Crystal record: PbGeO4 (I41md)

PbGeO4 was modelled from PbSiO4 (I41md; itself made from SiO2 by substitution) by replacing Si by Ge.

The geometry is from PBE (VASP, 520 eV cutoff) under symmetry constraints. Values from the machine-learned potential MACE-MPA-0 follow a separate relaxation.

Computing times, on virtual CPUs of a shared server
Method | k-points | One run
PBE (VASP) | 5×5×5 | 1.9 min on 1 CPU
r2SCAN (VASP) | 5×5×5 | 3.1 min on 1 CPU
MACE-MPA-0 | n/a | under 1 s on 1 CPU
One run is the wall time to compute the 12-atom cell from scratch, at fixed geometry with those k-points, plus any analysis of its bands, orbitals and charges, which differs between methods.

A machine-learned potential finds that this structure, once disturbed, distorts and gains at least 9 meV per atom.

Formation energy (eV/atom): PBE gives −1.132, MACE-MPA-0 gives −1.300
Volume per atom (Å³): PBE gives 12.29, MACE-MPA-0 gives 12.26

It has no band gap in PBE.

At 0 K, MACE-MPA-0 finds it unstable against strain.

data_PbGeO4
_symmetry_space_group_name_H-M 'I41md'
_symmetry_Int_Tables_number 109
_cell_length_a 6.824
_cell_length_b 6.824
_cell_length_c 6.335
_cell_angle_alpha 90
_cell_angle_beta 90
_cell_angle_gamma 90
loop_
_atom_site_label
_atom_site_fract_x
_atom_site_fract_y
_atom_site_fract_z
O1 0 0.1914 0.2229
O2 0.315 0 0.5283
Ge1 0 0 0.9981
Pb1 0 0 0.4994

Ge has 6 O at 1.88 to 2.11 Å; Pb has 6 O at 2.16 to 2.18 Å.